Relaxed structures: GeBi2SeTe3

Biaxial strain was applied to GeBi2SeTe3 in the (11-20) plane. Positive strain is tensile. Indices refer to the conventional cell of the ordered crystal (R3m). The atoms and the rest of the lattice relaxed, so that the only stress is the imposed one.

GeBi2SeTe3 (R3m), relaxed in BEEF-vdW (VASP):
{"group": "R3m", "cell": {"a": 4.355, "c": 42.933}, "sites": [["Bi", "3a", 0, 0, 0.4266], ["Bi", "3a", 0, 0, 0.9937], ["Ge", "3a", 0, 0, 0.5723], ["Se", "3a", 0, 0, 0.2914], ["Te", "3a", 0, 0, 0.1347], ["Te", "3a", 0, 0, 0.7086], ["Te", "3a", 0, 0, 0.8727]]}

GeBi2SeTe3 (R3m), +1.2% biaxial strain in the (11-20) plane, relaxed in r2SCAN+rVV10 (our DFT code):
{"group": "Cm", "cell": {"a": 7.476, "b": 4.238, "c": 14.253, "beta": 100.07}, "sites": [["Bi", "2a", 0.4293, 0, 0.2787], ["Bi", "2a", 0.4911, 0.5, 0.9783], ["Ge", "2a", 0.0722, 0.5, 0.7215], ["Se", "2a", 0.2872, 0, 0.8704], ["Te", "2a", 0.1395, 0, 0.4044], ["Te", "2a", 0.2089, 0.5, 0.1244], ["Te", "2a", 0.3717, 0.5, 0.6223]]}

GeBi2SeTe3 (R3m), +1.2% biaxial strain in the (11-20) plane, relaxed in rVV10 (our DFT code):
{"group": "Cm", "cell": {"a": 7.649, "b": 4.331, "c": 14.24, "beta": 100.32}, "sites": [["Bi", "2a", 0.4301, 0, 0.2844], ["Bi", "2a", 0.491, 0.5, 0.9788], ["Ge", "2a", 0.0724, 0.5, 0.7165], ["Se", "2a", 0.2861, 0, 0.868], ["Te", "2a", 0.1408, 0, 0.4116], ["Te", "2a", 0.2089, 0.5, 0.1261], ["Te", "2a", 0.3707, 0.5, 0.6146]]}

GeBi2SeTe3 (R3m), +1.2% biaxial strain in the (11-20) plane, relaxed in LDA (VASP):
{"group": "Cm", "cell": {"a": 7.419, "b": 4.2, "c": 13.629, "beta": 100.45}, "sites": [["Bi", "2a", 0.4308, 0, 0.2864], ["Bi", "2a", 0.4902, 0.5, 0.975], ["Ge", "2a", 0.0736, 0.5, 0.7208], ["Se", "2a", 0.2833, 0, 0.8593], ["Te", "2a", 0.1433, 0, 0.4188], ["Te", "2a", 0.2085, 0.5, 0.1248], ["Te", "2a", 0.3702, 0.5, 0.6149]]}

GeBi2SeTe3 (R3m), +2.4% biaxial strain in the (11-20) plane, relaxed in r2SCAN+rVV10 (our DFT code):
{"group": "Cm", "cell": {"a": 7.565, "b": 4.212, "c": 14.422, "beta": 100.07}, "sites": [["Bi", "2a", 0.0099, 0, 0.0208], ["Bi", "2a", 0.0676, 0.5, 0.7236], ["Ge", "2a", 0.4307, 0, 0.2777], ["Se", "2a", 0.2143, 0.5, 0.1271], ["Te", "2a", 0.1312, 0, 0.3754], ["Te", "2a", 0.2899, 0, 0.8759], ["Te", "2a", 0.3564, 0.5, 0.5995]]}

GeBi2SeTe3 (R3m), +2.4% biaxial strain in the (11-20) plane, relaxed in rVV10 (our DFT code):
{"group": "Cm", "cell": {"a": 7.74, "b": 4.301, "c": 14.408, "beta": 100.32}, "sites": [["Bi", "2a", 0.432, 0, 0.2827], ["Bi", "2a", 0.4892, 0.5, 0.9797], ["Ge", "2a", 0.072, 0.5, 0.7165], ["Se", "2a", 0.2837, 0, 0.8705], ["Te", "2a", 0.1439, 0, 0.4085], ["Te", "2a", 0.2091, 0.5, 0.1261], ["Te", "2a", 0.3699, 0.5, 0.6159]]}

GeBi2SeTe3 (R3m), +2.4% biaxial strain in the (11-20) plane, relaxed in LDA (VASP):
{"group": "Cm", "cell": {"a": 7.507, "b": 4.17, "c": 13.791, "beta": 100.45}, "sites": [["Bi", "2a", 0.0112, 0, 0.0242], ["Bi", "2a", 0.067, 0.5, 0.7155], ["Ge", "2a", 0.427, 0, 0.2788], ["Se", "2a", 0.2192, 0.5, 0.1383], ["Te", "2a", 0.1312, 0, 0.3833], ["Te", "2a", 0.2911, 0, 0.8753], ["Te", "2a", 0.3533, 0.5, 0.5846]]}

GeBi2SeTe3 (R3m), +3.6% biaxial strain in the (11-20) plane, relaxed in r2SCAN+rVV10 (our DFT code):
{"group": "Cm", "cell": {"a": 7.653, "b": 4.19, "c": 14.591, "beta": 100.07}, "sites": [["Bi", "2a", 0.0108, 0, 0.02], ["Bi", "2a", 0.0641, 0.5, 0.7263], ["Ge", "2a", 0.4347, 0, 0.2762], ["Se", "2a", 0.2154, 0.5, 0.1244], ["Te", "2a", 0.1347, 0, 0.3726], ["Te", "2a", 0.2883, 0, 0.8765], ["Te", "2a", 0.352, 0.5, 0.604]]}

GeBi2SeTe3 (R3m), +3.6% biaxial strain in the (11-20) plane, relaxed in rVV10 (our DFT code):
{"group": "Cm", "cell": {"a": 7.831, "b": 4.273, "c": 14.577, "beta": 100.32}, "sites": [["Bi", "2a", 0.4342, 0, 0.2808], ["Bi", "2a", 0.4873, 0.5, 0.9806], ["Ge", "2a", 0.0712, 0.5, 0.7168], ["Se", "2a", 0.2815, 0, 0.8731], ["Te", "2a", 0.1472, 0, 0.405], ["Te", "2a", 0.2095, 0.5, 0.126], ["Te", "2a", 0.369, 0.5, 0.6176]]}

GeBi2SeTe3 (R3m), +3.6% biaxial strain in the (11-20) plane, relaxed in LDA (VASP):
{"group": "Cm", "cell": {"a": 7.595, "b": 4.143, "c": 13.952, "beta": 100.45}, "sites": [["Bi", "2a", 0.0125, 0, 0.0235], ["Bi", "2a", 0.0638, 0.5, 0.7179], ["Ge", "2a", 0.4289, 0, 0.2779], ["Se", "2a", 0.2215, 0.5, 0.1357], ["Te", "2a", 0.1337, 0, 0.3808], ["Te", "2a", 0.2904, 0, 0.8756], ["Te", "2a", 0.3492, 0.5, 0.5887]]}

GeBi2SeTe3 (R3m), +3.6% biaxial strain in the (11-20) plane, relaxed in BEEF-vdW (VASP):
{"group": "Cm", "cell": {"a": 7.814, "b": 4.285, "c": 15.053, "beta": 99.96}, "sites": [["Bi", "2a", 0.4337, 0, 0.272], ["Bi", "2a", 0.4894, 0.5, 0.9836], ["Ge", "2a", 0.0663, 0.5, 0.7206], ["Se", "2a", 0.2869, 0, 0.882], ["Te", "2a", 0.145, 0, 0.3912], ["Te", "2a", 0.2115, 0.5, 0.1245], ["Te", "2a", 0.3671, 0.5, 0.6261]]}

GeBi2SeTe3 (R3m), +3.6% biaxial strain in the (11-20) plane, other dimensions held, relaxed in r2SCAN+rVV10 (our DFT code):
{"group": "Cm", "cell": {"a": 7.653, "b": 4.265, "c": 14.591, "beta": 100.07}, "sites": [["Bi", "2a", 0.0097, 0, 0.0198], ["Bi", "2a", 0.0687, 0.5, 0.7275], ["Ge", "2a", 0.4308, 0, 0.2756], ["Se", "2a", 0.2125, 0.5, 0.1229], ["Te", "2a", 0.1301, 0, 0.3711], ["Te", "2a", 0.29, 0, 0.877], ["Te", "2a", 0.3582, 0.5, 0.6061]]}

GeBi2SeTe3 (R3m), +3.6% biaxial strain in the (11-20) plane, other dimensions held, relaxed in rVV10 (our DFT code):
{"group": "Cm", "cell": {"a": 7.831, "b": 4.364, "c": 14.577, "beta": 100.32}, "sites": [["Bi", "2a", 0.4309, 0, 0.2799], ["Bi", "2a", 0.4895, 0.5, 0.981], ["Ge", "2a", 0.0719, 0.5, 0.7168], ["Se", "2a", 0.2856, 0, 0.8749], ["Te", "2a", 0.1419, 0, 0.403], ["Te", "2a", 0.2091, 0.5, 0.1258], ["Te", "2a", 0.3711, 0.5, 0.6186]]}

GeBi2SeTe3 (R3m), +3.6% biaxial strain in the (11-20) plane, other dimensions held, relaxed in LDA (VASP):
{"group": "Cm", "cell": {"a": 7.595, "b": 4.233, "c": 13.952, "beta": 100.45}, "sites": [["Bi", "2a", 0.4324, 0, 0.2808], ["Bi", "2a", 0.4892, 0.5, 0.9768], ["Ge", "2a", 0.0723, 0.5, 0.7226], ["Se", "2a", 0.2829, 0, 0.8663], ["Te", "2a", 0.1451, 0, 0.4088], ["Te", "2a", 0.2088, 0.5, 0.1241], ["Te", "2a", 0.3693, 0.5, 0.6207]]}
